Relaxed structures: Li3VO4

In Li3VO4, every V atom was replaced by P, As, Sb or Ta. Each began in the structure of Li3VO4, and the atoms and the lattice relaxed within its symmetry.

Li3AsO4 (Pmn21), relaxed in PBE (VASP):
{"group": "Pmn2_1", "cell": {"a": 6.335, "b": 5.446, "c": 5.029}, "sites": [["As", "2a", 0, 0.171, 0.0004], ["Li", "2a", 0, 0.8367, 0.5073], ["Li", "4b", 0.248, 0.6695, 0.0074], ["O", "2a", 0, 0.1763, 0.6572], ["O", "2a", 0, 0.8709, 0.1104], ["O", "4b", 0.2232, 0.3207, 0.1129]]}

Li3TaO4 (Pmn21), relaxed in PBE (VASP):
{"group": "Pmn2_1", "cell": {"a": 6.559, "b": 5.655, "c": 5.014}, "sites": [["Li", "2a", 0, 0.8157, 0.5099], ["Li", "4b", 0.2465, 0.661, 0.0113], ["O", "2a", 0, 0.1667, 0.6314], ["O", "2a", 0, 0.8474, 0.115], ["O", "4b", 0.2353, 0.3243, 0.1159], ["Ta", "2a", 0, 0.1641, 0.005]]}

Li3PO4 (Pmn21), held on the lattice of Li3VO4, relaxed in PBE (VASP):
{"group": "Pmn2_1", "cell": {"a": 6.349, "b": 5.473, "c": 5.003}, "sites": [["Li", "2a", 0, 0.8554, 0.5071], ["Li", "4b", 0.2477, 0.6754, 0.0085], ["O", "2a", 0, 0.1828, 0.6865], ["O", "2a", 0, 0.9052, 0.0984], ["O", "4b", 0.2027, 0.3116, 0.1035], ["P", "2a", 0, 0.1775, 0.9998]]}
